Cubic Pt7Al from first principles

This crystal was modelled from Ir7Al (Fm-3m) by replacing Ir by Pt.

How was it computed?
Structure relaxed by r2SCAN in our DFT code. Relaxed separately: PBEsol (our DFT code).

Computing times, on virtual CPUs of a shared AMD EPYC server
Method | k-points | One run
r2SCAN (our DFT code) | 9×9×9 | 34 s on 1 CPU
PBEsol (our DFT code) | 9×9×9 | 15 s on 1 CPU
OFR2 (VASP) | 9×9×9 | not given
r2SCAN+rVV10 (VASP) | 9×9×9 | not given
HSE06 (our DFT code) | 7×7×7 | 50 s on 8 CPUs
One run is the wall time to compute the 8-atom cell from scratch, at fixed geometry with those k-points, plus any analysis of its bands, orbitals and charges, which differs between methods.

The resistivity is only the part that phonons cause in a perfect, ordered crystal, by the Boltzmann equation with harmonic phonons and no thermal expansion. In tests, half of 74 compounds measured 1.1 to 2 times r2SCAN's value, or 1.2 to 2.1 times PBEsol's, in part from their defects. A quarter measured more, carbides often several times as much, and a few about a third less than was computed. Spin-orbit coupling is left out, and can matter with Pt: in tests with Ta, W, Re, Ir and Pt, leaving it out put the resistivity 4 to 36% low.

Where are the atoms?
{"space_group": "Fm-3m (No. 225)", "abc_angstrom": [7.838, 7.838, 7.838], "angles": [90, 90, 90], "sites": [["Al", "4b", 0, 0, 0.5], ["Pt", "4a", 0, 0, 0], ["Pt", "24d", 0, 0.25, 0.25]]}

What does the calculation predict?
Formation energy (eV/atom): r2SCAN gives −0.353, PBEsol gives −0.346
Volume per atom (Å³): r2SCAN gives 15.05, PBEsol gives 14.83
Resistivity from phonons at 300 K (mean over directions), in μΩ cm: r2SCAN gives 18.1, PBEsol gives 14.5
Bulk modulus (GPa): PBEsol gives 271

It has no band gap in r2SCAN, and the states at the Fermi level are mainly Pt d. It has none in HSE06 either. The tight-binding model GFN1-xTB disagrees on the volume per atom, giving 16.30 Å³.

What is known of its stability?
At 0 K, r2SCAN finds no imaginary vibration in a supercell of 64 atoms.